Relaxed structures: In4HgSe3

Films of In4HgSe3 were cut with (010) or (110) faces. Each has the bulk's composition, and bare surfaces. Indices refer to the conventional cell of the ordered crystal (Pmn21). The in-plane lattice was held at the bulk's, and all atoms relaxed.

The (010) surface of In4HgSe3 (Pmn21), 8.0 Å film, relaxed in r2SCAN:
16
Lattice="7.0686 0 0 0 9.1867 0 0 0 18.6344" pbc="T T F"
In 3.105 4.593 6.232
In 3.019 0 6.55
Se 0.123 4.593 6.635
Hg 0.137 0 7.218
In 6.563 2.492 7.985
In 6.563 6.695 7.985
Se 3.819 2.286 8.081
Se 3.819 6.9 8.081
In 3.028 2.102 10.65
Se 0.284 2.307 10.554
Se 0.284 6.88 10.554
In 3.028 7.085 10.65
Hg 3.671 4.593 11.416
Se 3.658 0 11.999
In 6.554 4.593 12.084
In 6.639 0 12.403

The (010) surface of In4HgSe3 (Pmn21), 8.0 Å film, relaxed in PBEsol:
16
Lattice="7.0738 0 0 0 9.1345 0 0 0 18.6344" pbc="T T F"
In 3.098 4.567 6.289
Se 0.129 4.567 6.602
In 2.99 0 6.652
Hg 0.145 0 7.248
In 6.568 2.49 7.985
In 6.568 6.644 7.985
Se 3.834 2.294 8.09
Se 3.834 6.84 8.09
Se 0.297 2.273 10.544
Se 0.297 6.862 10.544
In 3.031 2.077 10.649
In 3.031 7.057 10.649
Hg 3.682 4.567 11.387
Se 3.666 0 12.033
In 6.527 4.567 11.982
In 6.635 0 12.345

The (110) surface of In4HgSe3 (Pmn21), 12.0 Å film, relaxed in r2SCAN:
32
Lattice="12.2612 0 0 0 7.0686 0 0 0 23.8441" pbc="T T F"
In 7.771 6.704 6.503
In 5.252 2.97 6.762
Se 5.086 0.316 6.912
Hg 7.915 3.804 6.971
In 12.24 6.645 7.123
Se 12.151 3.714 7.847
Se 9.641 0.358 8.604
In 9.861 2.993 8.759
Se 4.029 3.835 8.936
In 4.163 6.545 9.275
Se 1.581 0.243 9.49
In 1.586 2.976 9.732
In 8.482 6.728 11.014
Se 8.893 3.87 11.067
Hg 5.706 6.94 11.444
In 6.149 2.723 11.712
In 1.022 6.258 12.132
Hg 1.465 3.405 12.401
Se 10.54 0.336 12.777
In 10.951 3.194 12.83
In 5.586 6.51 14.112
Se 5.59 3.777 14.354
In 3.008 3.01 14.569
Se 3.142 0.3 14.908
In 9.572 6.528 15.085
Se 9.791 3.892 15.24
Se 7.282 0.18 15.997
In 7.193 3.111 16.721
Hg 11.517 0.27 16.874
Se 2.085 3.85 16.933
In 1.92 6.505 17.082
In 11.662 3.17 17.341

The (110) surface of In4HgSe3 (Pmn21), 12.0 Å film, relaxed in PBEsol:
32
Lattice="12.1415 0 0 0 7.0738 0 0 0 23.8441" pbc="T T F"
In 7.627 6.652 6.682
Se 4.973 0.318 6.973
In 5.252 2.953 6.976
Hg 7.887 3.808 6.965
In 0.114 6.642 7.28
Se 0.014 3.678 7.779
Se 9.617 0.338 8.599
In 9.855 2.975 8.683
Se 4.132 3.825 9.225
In 4.175 6.582 9.405
Se 1.608 0.238 9.696
In 1.581 2.981 9.78
Se 8.777 3.883 10.95
In 8.544 6.72 11.039
In 6.044 2.783 11.505
Hg 5.841 7.032 11.45
In 1.057 6.32 12.339
Hg 1.261 3.495 12.394
In 10.699 3.183 12.805
Se 10.465 0.346 12.895
Se 5.493 3.775 14.148
In 5.521 6.518 14.064
In 2.926 3.046 14.439
Se 2.969 0.288 14.619
Se 9.626 3.875 15.245
In 9.387 6.512 15.161
Se 7.087 0.141 16.065
In 6.987 3.105 16.564
Hg 11.355 0.271 16.879
Se 2.128 3.855 16.871
In 1.849 6.49 16.868
In 11.616 3.115 17.162
